Computed properties of Sc2AlRuO6 (R3)

This crystal was built from BiFeO3 (R3c) by replacing Fe by Ru, then making a 1 + 1 superlattice of Ru and Al (0001) planes, then replacing Bi by Sc.

Method
We optimised the atoms and lattice with plane-wave PBE in VASP, keeping the symmetry. For comparison we relaxed it with the machine-learned potential SevenNet-0.

Computing times, on virtual CPUs of a shared server
Method | k-points | Work | Runs | Total CPU time
PBE (VASP) | 7×7×7 | 4 cells of 10 atoms, relaxed | 22 | 2.7 h
rSCAN (VASP) | 7×7×7 | 4 cells of 10 atoms, fixed geometry | 14 | 2.1 h
SevenNet-0 | n/a | 4 cells of 10 atoms, relaxed, some with phonons and elastic constants | 105 | 1.9 min
This crystal was computed as one of a series. A total includes any relaxation, mostly from another method's geometry, and further runs for band edges, spin states, other properties or references, whose cells and meshes can differ.

PBE often misses the gap of magnetic compounds like this one. The density of states is a broadened average over interpolated bands, and can be 20% or more from the value at the Fermi level itself. The spins were started parallel, and another order may lie lower.

Properties
Property | PBE | SevenNet-0
Formation energy (eV/atom) | −2.636 | −2.678
Spin moment per atom (μB) | 0.10 | n/a
Volume per atom (Å³) | 10.74 | 10.76
Bulk modulus (GPa) | n/a | 187
Density of states at E_F (states/eV per atom) | 0.52 | n/a

It has no band gap in PBE, and the states at the Fermi level are mainly Ru d.

Stability
At 0 K, SevenNet-0 finds no imaginary vibration in a supercell of 80 atoms.

Structure
The crystal is trigonal, R3 (No. 146, hexagonal axes), with a = 5.180 Å, c = 13.870 Å. Its sites are O 9b (0.3635, 0.3100, 0.2114), 9b (0.0017, 0.3721, 0.0511); Al 3a (0, 0, 0.7841); Ru 3a (0, 0, 0.2895); Sc 3a (0, 0, 0.4935), 3a (0, 0, 0.9914).